Relaxed structures: NiS2

The outermost plane of S on both faces of a (100) film of NiS2 was replaced by O, Se or Te. The film has 12 atoms in its cell. They relaxed, at the in-plane lattice that an earlier step gave it.

A (100) film of NiS2, about 9 Å thick, relaxed in PBEsol:
12
Lattice="5.4964 0 0 0 3.4771 0 0 0 21.4748" pbc="T T F"
S 1.979 0 6.565
Ni 0.082 0 7.698
S 3.372 0 8.071
S 0.645 1.739 8.797
Ni 2.779 1.739 9.613
S 4.884 1.739 10.498
S 2.136 0 10.977
Ni 0.031 0 11.862
S 3.393 0 12.678
S 0.623 1.739 13.404
Ni 2.831 1.739 13.777
S 4.727 1.739 14.91

A (100) film of NiS2, about 9 Å thick, relaxed in r2SCAN:
12
Lattice="5.4964 0 0 0 3.4771 0 0 0 21.4748" pbc="T T F"
S 1.996 0 6.495
Ni 0.086 0 7.634
S 3.361 0 8.006
S 0.631 1.739 8.771
Ni 2.774 1.739 9.587
S 4.893 1.739 10.465
S 2.145 0 11.01
Ni 0.026 0 11.888
S 3.379 0 12.704
S 0.613 1.739 13.469
Ni 2.834 1.739 13.841
S 4.744 1.739 14.98

A (100) film of NiS2, about 9 Å thick, with O for the outermost S, relaxed in PBEsol:
12
Lattice="5.4964 0 0 0 3.4771 0 0 0 21.3457" pbc="T T F"
O 2.279 0 6.951
Ni 5.426 0 7.746
S 3.296 0 8.088
S 0.636 1.739 8.69
Ni 2.735 1.739 9.572
S 4.864 1.739 10.411
S 2.116 0 10.935
Ni 5.484 0 11.774
S 3.384 0 12.656
S 0.548 1.739 13.258
Ni 2.678 1.739 13.6
O 5.028 1.739 14.395

A (100) film of NiS2, about 9 Å thick, with O for the outermost S, relaxed in r2SCAN:
12
Lattice="5.4964 0 0 0 3.4771 0 0 0 21.3457" pbc="T T F"
O 2.267 0 6.901
Ni 5.435 0 7.683
S 3.291 0 8.025
S 0.623 1.739 8.671
Ni 2.743 1.739 9.536
S 4.879 1.739 10.386
S 2.131 0 10.959
Ni 5.491 0 11.81
S 3.371 0 12.674
S 0.543 1.739 13.321
Ni 2.686 1.739 13.663
O 5.015 1.739 14.444

A (100) film of NiS2, about 9 Å thick, with Se for the outermost S, relaxed in PBEsol:
12
Lattice="5.4964 0 0 0 3.4771 0 0 0 21.3457" pbc="T T F"
Se 1.938 0 6.329
Ni 0.055 0 7.661
S 3.405 0 8.021
S 0.657 1.739 8.728
Ni 2.789 1.739 9.544
S 4.898 1.739 10.439
S 2.15 0 10.907
Ni 0.041 0 11.801
S 3.405 0 12.618
S 0.657 1.739 13.325
Ni 2.803 1.739 13.685
Se 4.686 1.739 15.017

A (100) film of NiS2, about 9 Å thick, with Se for the outermost S, relaxed in r2SCAN:
12
Lattice="5.4964 0 0 0 3.4771 0 0 0 21.3457" pbc="T T F"
Se 1.953 0 6.256
Ni 0.059 0 7.599
S 3.395 0 7.948
S 0.643 1.739 8.705
Ni 2.784 1.739 9.519
S 4.907 1.739 10.408
S 2.159 0 10.938
Ni 0.036 0 11.826
S 3.391 0 12.64
S 0.647 1.739 13.397
Ni 2.808 1.739 13.747
Se 4.701 1.739 15.09

A (100) film of NiS2, about 9 Å thick, with Te for the outermost S, relaxed in PBEsol:
12
Lattice="5.4964 0 0 0 3.4771 0 0 0 21.3457" pbc="T T F"
Te 1.892 0 6.08
Ni 0.04 0 7.686
S 3.437 0 8.056
S 0.671 1.739 8.722
Ni 2.798 1.739 9.539
S 4.903 1.739 10.447
S 2.155 0 10.898
Ni 0.049 0 11.807
S 3.419 0 12.624
S 0.689 1.739 13.29
Ni 2.789 1.739 13.659
Te 4.64 1.739 15.265

A (100) film of NiS2, about 9 Å thick, with Te for the outermost S, relaxed in r2SCAN:
12
Lattice="5.4964 0 0 0 3.4771 0 0 0 21.3457" pbc="T T F"
Te 1.898 0 6.002
Ni 0.045 0 7.629
S 3.429 0 7.978
S 0.658 1.739 8.702
Ni 2.795 1.739 9.517
S 4.916 1.739 10.418
S 2.168 0 10.928
Ni 0.047 0 11.829
S 3.407 0 12.643
S 0.681 1.739 13.368
Ni 2.793 1.739 13.717
Te 4.646 1.739 15.344
